Magnetic moments of LuMn6Sn6 (P6/mmm)

The starting structure is Materials Project mp-1103835.

Method
VASP relaxed the atoms and the lattice in PBE, with PBE PAW potentials (Mn_pv, Sn_d, Lu_3), a 520 eV cutoff, Gaussian smearing of 0.1 eV and 6×6×3 k-points along the computed cell's own vectors. The spins are collinear and spin–orbit coupling is left out, so no moment has an orbital part. An atom's moment is the part within a sphere round it, so the atoms' moments needn't add up to the cell's. In a test, such moments on V to Ni lay typically 0.2 to 0.4 μB from measured ordered moments. In a test, a search of spin orders like the one below ended with antiparallel spins for three in four known antiferromagnets, and with parallel ones for seven in eight ferromagnets.

Computing times, on virtual CPUs of a shared Intel Xeon server
Method | k-points | Work | Runs | Total CPU time
PBE (VASP) | 6×6×3 | 1 cell of 13 atoms, relaxed | 6 | 5.3 h
A total includes any relaxation, mostly from another method's geometry, and further runs for band edges, spin states, other properties or references, whose cells and meshes can differ.

The PBE formation energy is against the pure elements, each relaxed by the same method, and has no fitted corrections. In a test on known compounds, such values lay typically 0.05 eV per atom from measured enthalpies, and over 0.18 in one case of ten. It doesn't show whether the crystal is stable against other compounds.

Results
Property | Method and value
Net spin moment of the 13-atom cell | PBE gives 12.82 μB
Formation energy | PBE gives −0.110 eV/atom
Volume | PBE gives 17.62 Å³ per atom

In PBE the state given has parallel spins, and no gap or one of under 0.1 eV. Its spins started with sizes of 4 μB on Mn. The crystal was first relaxed from a start with parallel spins, and two other patterns of signs were then tried at that geometry. The first state is the one given. The nearest other had antiparallel spins that cancel, and lay 27 meV per atom of Mn above it. An order that wasn't tried may lie lower. The relaxation kept the symmetry of the atoms and their starting spins. Any distortions of under 0.02 Å were then averaged out.

Structure
The crystal is hexagonal, P6/mmm (No. 191), with a = 5.434 Å, c = 8.960 Å. These and the sites are of the conventional cell, and the computed one has 13 atoms.

Element | Site | Position | Spin moment in PBE (μB)
Mn | 6i | 0, 1/2, 0.2477 | 2.32
Sn | 2c | 1/3, 2/3, 0 | −0.13
Sn | 2d | 1/3, 2/3, 1/2 | −0.13
Sn | 2e | 0, 0, 0.3318 | −0.13
Lu | 1a | 0, 0, 0 | −0.32

Experiment
The measured lattice constant a is 5.507 Å (quoted by Mazet, 2000; one of 2 reports), while PBE gives 5.434 Å. The measured lattice constant c is 8.9889 Å (Mozaffari et al., 2025; one of 2 reports), while PBE gives 8.960 Å. The measured ordered moment of Mn is 2.15 μB at 2 K (Venturini et al., 1996; the middle of 3 reports; it includes the orbital moment), while PBE gives 2.32 μB.